Relaxed structures: Ir3NiGe4

In Ir3NiGe4, every Ir atom was replaced by Co, Ru or Pd. Each began in the structure of Ir3NiGe4, and the atoms and the lattice relaxed within its symmetry.

Ir3NiGe4 (Pm), relaxed in PBEsol (VASP):
{"group": "Pm", "cell": {"a": 5.478, "b": 3.53, "c": 6.183, "beta": 90.11}, "sites": [["Ge", "1a", 0.313, 0, 0.2771], ["Ge", "1a", 0.8135, 0, 0.6267], ["Ge", "1b", 0.1896, 0.5, 0.7926], ["Ge", "1b", 0.695, 0.5, 0.1244], ["Ir", "1a", 0.4995, 0, 0.906], ["Ir", "1b", 0.0089, 0.5, 0.4059], ["Ir", "1b", 0.5059, 0.5, 0.5059], ["Ni", "1a", 0.9987, 0, 0.002]]}

Co3NiGe4 (Pm), relaxed in r2SCAN (VASP):
{"group": "Pm", "cell": {"a": 5.277, "b": 3.261, "c": 6.021, "beta": 90.14}, "sites": [["Co", "1a", 0.5006, 0, 0.9042], ["Co", "1b", 0.0071, 0.5, 0.409], ["Co", "1b", 0.5068, 0.5, 0.5031], ["Ge", "1a", 0.3114, 0, 0.2797], ["Ge", "1a", 0.8052, 0, 0.6279], ["Ge", "1b", 0.202, 0.5, 0.7756], ["Ge", "1b", 0.6917, 0.5, 0.1349], ["Ni", "1a", 0.9992, 0, 0.0059]]}

Co3NiGe4 (Pm), relaxed in PBEsol (VASP):
{"group": "Pm", "cell": {"a": 5.285, "b": 3.251, "c": 5.967, "beta": 90.11}, "sites": [["Co", "1a", 0.4992, 0, 0.9025], ["Co", "1b", 0.0086, 0.5, 0.4062], ["Co", "1b", 0.5083, 0.5, 0.5054], ["Ge", "1a", 0.3112, 0, 0.2811], ["Ge", "1a", 0.8055, 0, 0.6267], ["Ge", "1b", 0.2013, 0.5, 0.7771], ["Ge", "1b", 0.692, 0.5, 0.1334], ["Ni", "1a", 0.9978, 0, 0.0082]]}

Ru3NiGe4 (Pm), relaxed in PBEsol (VASP):
{"group": "Pm", "cell": {"a": 5.835, "b": 3.059, "c": 6.356, "beta": 90.07}, "sites": [["Ge", "1a", 0.309, 0, 0.2564], ["Ge", "1a", 0.813, 0, 0.6477], ["Ge", "1b", 0.188, 0.5, 0.7702], ["Ge", "1b", 0.7018, 0.5, 0.1464], ["Ni", "1a", 0.9975, 0, 0.0063], ["Ru", "1a", 0.4961, 0, 0.898], ["Ru", "1b", 0.0106, 0.5, 0.4029], ["Ru", "1b", 0.508, 0.5, 0.5126]]}

Co3NiGe4 (Pm), held on the lattice of Ir3NiGe4, relaxed in r2SCAN (VASP):
{"group": "Pm", "cell": {"a": 5.496, "b": 3.537, "c": 6.231, "beta": 90.12}, "sites": [["Co", "1a", 0.5062, 0, 0.9118], ["Co", "1b", 0.5005, 0.5, 0.4927], ["Co", "1b", 0.9997, 0.5, 0.4233], ["Ge", "1a", 0.305, 0, 0.285], ["Ge", "1a", 0.7936, 0, 0.621], ["Ge", "1b", 0.2143, 0.5, 0.7801], ["Ge", "1b", 0.6987, 0.5, 0.1309], ["Ni", "1a", 0.006, 0, 0.9955]]}

Co3NiGe4 (Pm), held on the lattice of Ir3NiGe4, relaxed in PBEsol (VASP):
{"group": "Pm", "cell": {"a": 5.478, "b": 3.53, "c": 6.184, "beta": 90.11}, "sites": [["Co", "1a", 0.5037, 0, 0.9104], ["Co", "1b", 0.0034, 0.5, 0.4193], ["Co", "1b", 0.5037, 0.5, 0.4952], ["Ge", "1a", 0.3029, 0, 0.2874], ["Ge", "1a", 0.7934, 0, 0.6189], ["Ge", "1b", 0.214, 0.5, 0.7822], ["Ge", "1b", 0.7, 0.5, 0.129], ["Ni", "1a", 0.003, 0, 0.9981]]}
